Computed properties of Ca3CdO4 (R-3m)

This crystal was modelled from Mg3ZnO4 (R-3m; itself made from MgO by substitution) by replacing Zn by Cd, then replacing Mg by Ca.

How was it computed?
Structure relaxed by r2SCAN in the program VASP. Relaxed separately: PBEsol (VASP) and the machine-learned potential SevenNet-0.

Computing times, on virtual CPUs of a shared Intel Xeon server
Method | k-points | One run
r2SCAN (VASP) | 8×8×8 | 9.7 min on 16 CPUs
PBEsol (VASP) | 8×8×8 | 2.5 min on 16 CPUs
SevenNet-0 | n/a | under 1 s on 1 CPU
One run is the wall time to compute the 16-atom cell from scratch, at fixed geometry with those k-points, plus any analysis of its bands, orbitals and charges, which differs between methods.

What does the calculation predict?
Property | r2SCAN | PBEsol | SevenNet-0
Band gap (eV) | 3.07 | 2.53 | n/a
Formation energy (eV/atom) | −2.759 | −2.583 | −2.513
Volume per atom (Å³) | 13.68 | 13.43 | 14.02
Bulk modulus (GPa) | n/a | n/a | 110
Harmonic-mean electron mass (m_e) | 0.573 | 0.520 | n/a
Harmonic-mean hole mass (m_e) | 0.87 | 0.80 | n/a

In r2SCAN the gap is direct; the valence edge is mainly O p; the conduction edge is mainly Cd s, O p and O s.

What is known of its stability?
At 0 K, SevenNet-0 finds no imaginary vibration in a supercell of 64 atoms.

Where are the atoms?
The crystal is trigonal (R-3m). Its primitive cell in POSCAR format:
Ca3CdO4
1.0
-3.3974 0 0
1.6987 -2.9423 0
1.6987 0.9808 21.8993
O Ca Cd
8 6 2
Direct
0.7512 0.3756 0.1268
0 0 0
0.2488 0.6244 0.8732
0.4992 0.2496 0.7488
0.7496 0.8748 0.6244
0 0.5 0.5
0.2504 0.1252 0.3756
0.5008 0.7504 0.2512
0.1269 0.0635 0.1904
0.3756 0.6878 0.0634
0.6244 0.3122 0.9366
0.8731 0.9365 0.8096
0.3757 0.1878 0.5635
0.6243 0.8122 0.4365
0.1244 0.5622 0.6866
0.8756 0.4378 0.3134